Computed properties of Nb3Ni2Si3Ge (Cm)

Nb3Ni2Si3Ge was derived from Hf3Ni2Si4 (C2/m) by replacing 25% of the Si by Ge in an ordered pattern, then replacing Hf by Nb.

How was it computed?
r2SCAN: meta-GGA DFT (our DFT code), gave the structure
HSE06: hybrid DFT (our DFT code), relaxed for itself
PBEsol: plane-wave DFT (our DFT code), relaxed for itself

Computing times, on virtual CPUs of a shared AMD EPYC server
Method | k-points | One run
r2SCAN (our DFT code) | 9×9×4 | 2.2 min on 1 CPU
r2SCAN (VASP) | 9×9×4 | not given
PBEsol (our DFT code) | 9×9×4 | 82 s on 1 CPU
r2SCAN+rVV10 (our DFT code) | 9×9×4 | 98 s on 1 CPU
r2SCAN-L (VASP) | 9×9×4 | not given
HSE06 (our DFT code) | 9×9×4 | 2 min on 6 CPUs
One run is the wall time to compute the 9-atom cell from scratch, at fixed geometry with those k-points, plus any analysis of its bands, orbitals and charges, which differs between methods.

The properties listed below are for a state with no moment on Ni. HSE06 tends to make a metal's bands too wide and its moments too large, so a GGA is often nearer to measurement. The density of states is a broadened average over interpolated bands, and can be 20% or more from the value at the Fermi level itself.

Where are the atoms?
The crystal is monoclinic (Cm). Its primitive cell in JSON:
{"lattice_angstrom": [[4.77, -1.9171, -0.0728], [4.77, 1.9171, -0.0728], [-2.6063, 0.0, 7.019]], "species": ["Ge", "Si", "Si", "Si", "Ni", "Ni", "Nb", "Nb", "Nb"], "fractional": [[0.0913, 0.0913, 0.4096], [0.905, 0.905, 0.5919], [0.2802, 0.2802, 0.9318], [0.7182, 0.7182, 0.0669], [0.3303, 0.3303, 0.6731], [0.6791, 0.6791, 0.3324], [0.9984, 0.9984, 0.9945], [0.3754, 0.3754, 0.301], [0.6222, 0.6222, 0.6988]]}

What does the calculation predict?
Property | Method and value
Formation energy (eV/atom) | r2SCAN gives −0.505, HSE06 gives −0.561, PBEsol gives −0.558
Volume per atom (Å³) | r2SCAN gives 14.18, HSE06 gives 14.05, PBEsol gives 14.01
Density of states at E_F (states/eV per atom) | r2SCAN gives 0.48, HSE06 gives 0.38, PBEsol gives 0.51

It has no band gap in r2SCAN, and the states at the Fermi level are mainly Nb d. It has none in HSE06 either.

What is known of its stability?
At 0 K, the machine-learned potential PET-OMat-S finds no imaginary vibration in a supercell of 72 atoms.